Computed properties of SrHfBiSb5 (P4/mmm)

This crystal was derived from SrHfBi6 (P4/mmm; itself made from LaIn3 by substitution) by replacing 83.3% of the Bi by Sb in an ordered pattern.

How was it computed?
PBEsol: plane-wave DFT (VASP), gave the structure
PET-OMat-S: machine-learned potential, relaxed for itself

Computing times, on virtual CPUs of a shared server
Method | k-points | One run
PBEsol (VASP) | 7×7×4 | 5.6 min on 1 CPU
PET-OMat-S | n/a | under 1 s on 1 CPU
One run is the wall time to compute the 8-atom cell from scratch, at fixed geometry with those k-points, plus any analysis of its bands, orbitals and charges, which differs between methods.

A machine-learned potential finds that this structure, once disturbed, distorts and gains at least 7 meV per atom. The density of states is a broadened average over interpolated bands, and can be 20% or more from the value at the Fermi level itself.

Where are the atoms?
The crystal is tetragonal (P4/mmm). Its primitive cell in fractional coordinates:
a, b, c = 5.131, 5.131, 8.109 Å; α, β, γ = 90°, 90°, 90°
Sr 0 0 0.5
Hf 0 0 0
Sb 0 0.5 0.2261
Sb 0.5 0 0.2261
Sb 0 0.5 0.7739
Sb 0.5 0.5 0.5
Sb 0.5 0 0.7739
Bi 0.5 0.5 0

What does the calculation predict?
Formation energy (eV/atom): PBEsol gives −0.234, PET-OMat-S gives −0.176
Volume per atom (Å³): PBEsol gives 26.68, PET-OMat-S gives 27.95
Density of states within 0.4 eV of E_F (states/eV per atom): PBEsol gives 0.61

It has no band gap in PBEsol, and the states at the Fermi level are mainly Sb p and Hf d.

What is known of its stability?
At 0 K, PET-OMat-S finds it unstable, with imaginary vibration in a supercell of 64 atoms (down to 48i cm⁻¹).